Relaxed structures: MoGa4

Hydrostatic pressure was applied to MoGa4. The atoms and the lattice relaxed at each pressure.

MoGa4 (Immm), unstable to distortion according to a learned potential, relaxed in PBEsol (VASP):
{"group": "Immm", "cell": {"a": 3.852, "b": 5.916, "c": 7.392}, "sites": [["Ga", "8l", 0, 0.214, 0.3412], ["Mo", "2a", 0, 0, 0]]}

MoGa4 (Immm), at 2 GPa, relaxed in PBEsol (VASP):
{"group": "Immm", "cell": {"a": 3.821, "b": 5.88, "c": 7.372}, "sites": [["Ga", "8l", 0, 0.2138, 0.3416], ["Mo", "2a", 0, 0, 0]]}

MoGa4 (Immm), at 4 GPa, relaxed in PBEsol (VASP):
{"group": "Immm", "cell": {"a": 3.792, "b": 5.846, "c": 7.353}, "sites": [["Ga", "8l", 0, 0.2136, 0.3419], ["Mo", "2a", 0, 0, 0]]}

MoGa4 (Immm), at 8 GPa, relaxed in PBEsol (VASP):
{"group": "Immm", "cell": {"a": 3.74, "b": 5.789, "c": 7.318}, "sites": [["Ga", "8l", 0, 0.2132, 0.3425], ["Mo", "2a", 0, 0, 0]]}
